Computed properties of RbCuSe (F-43m)

RbCuSe was modelled from RbLiSe (F-43m; itself made from Li2S by substitution) by replacing Li by Cu.

We optimised the atoms and lattice with plane-wave r2SCAN in our DFT code, keeping the symmetry. For comparison we relaxed it with the machine-learned potential SevenNet-l3i5 and PBE (VASP).

Computing times, on virtual CPUs of a shared Intel Xeon (Granite Rapids) server
Method | k-points | One run
r2SCAN (our DFT code) | 7×7×7 | 35 s on 1 CPU
r2SCAN (VASP) | 7×7×7 | not given
PBE (VASP) | 7×7×7 | not given
SCAN (VASP) | 7×7×7 | not given
SevenNet-l3i5 | n/a | under 1 s on 1 CPU
One run is the wall time to compute the 3-atom cell from scratch, at fixed geometry with those k-points, plus any analysis of its bands, orbitals and charges, which differs between methods.

A machine-learned potential finds that this structure, once disturbed, distorts and gains at least 669 meV per atom.

{"space_group": "F-43m (No. 216)", "abc_angstrom": [7.044, 7.044, 7.044], "angles": [90, 90, 90], "sites": [["Cu", "4d", 0.25, 0.25, 0.75], ["Se", "4a", 0, 0, 0], ["Rb", "4c", 0.25, 0.25, 0.25]]}

At 0 K, r2SCAN finds it unstable, with imaginary vibration at the zone centre (down to 69i cm⁻¹).

Method | Band gap (eV) | Formation energy (eV/atom) | Volume per atom (Å³) | Highest TO phonon at Γ (cm⁻¹)
r2SCAN | 0.16 | −0.111 | 29.12 | 163
SevenNet-l3i5 | n/a | −0.049 | 28.89 | 159
PBE | 0.00 | −0.058 | 30.07 | n/a

The r2SCAN gap is so narrow that the bands may be crossed or inverted.